Computed properties of CsAsO2 (P3121)

This crystal was derived from CsNO2 (P3121) by replacing N by As.

VASP relaxed the cell in r2SCAN, with PBE PAW potentials (O, As, Cs_sv), a 520 eV cutoff, Gaussian smearing of 0.02 eV. A copy was also relaxed with the hybrid HSE06 (VASP) and PBEsol (VASP).

Computing times, on virtual CPUs of a shared Intel Xeon server
Method | k-points | One run
r2SCAN (VASP) | 5×5×3 | 3.5 min on 1 CPU
PBEsol (VASP) | 5×5×3 | 1.7 min on 1 CPU
TPSS (VASP) | 5×5×3 | 4.3 min on 2 CPUs
rMS-RPBEl (VASP) | 5×5×3 | 4.5 min on 1 CPU
HSE06 (VASP) | 3×3×2 | 5.3 min on 16 CPUs
One run is the wall time to compute the 12-atom cell from scratch, at fixed geometry with those k-points, plus any analysis of its bands, orbitals and charges, which differs between methods. Semilocal runs correct the energies, forces and stresses of HSE06 (VASP) for a coarse k-mesh, and a single run's time leaves them out.

An atom moved by 0.8 Å as the cell relaxed, so its bonds may not be those that it was built with. A machine-learned potential finds that this structure, once disturbed, distorts and gains at least 57 meV per atom. The HSE06 k-mesh is coarse, which can put its gap about 0.05 eV off.

The crystal is trigonal (P3121). Its primitive cell in fractional coordinates:
a, b, c = 6.343, 6.343, 7.75 Å; α, β, γ = 90°, 90°, 120°
As 0.3746 0 0.8333
As 0 0.3746 0.1667
As 0.6254 0.6254 0.5
O 0.1411 0.6049 0.022
O 0.3951 0.5362 0.3553
O 0.4638 0.8589 0.6886
O 0.6049 0.1411 0.978
O 0.5362 0.3951 0.6447
O 0.8589 0.4638 0.3114
Cs 0.3293 0 0.3333
Cs 0 0.3293 0.6667
Cs 0.6707 0.6707 0

Property | r2SCAN | HSE06 | PBEsol
Band gap (eV) | 2.71 | 3.58 | 2.02
Formation energy (eV/atom) | −1.552 | −1.415 | −1.460
Volume per atom (Å³) | 22.50 | 23.11 | 21.24
Harmonic-mean electron mass (m_e) | 0.858 | 0.710 | 0.567

In r2SCAN the gap is direct; the valence edge is mainly O p. rMS-RPBEl in the program VASP disagrees on the harmonic-mean electron mass, giving 2.080 m_e. LDA in the program Quantum ESPRESSO disagrees on the volume per atom, giving 19.47 Å³.

At 0 K, r2SCAN finds it unstable against strain.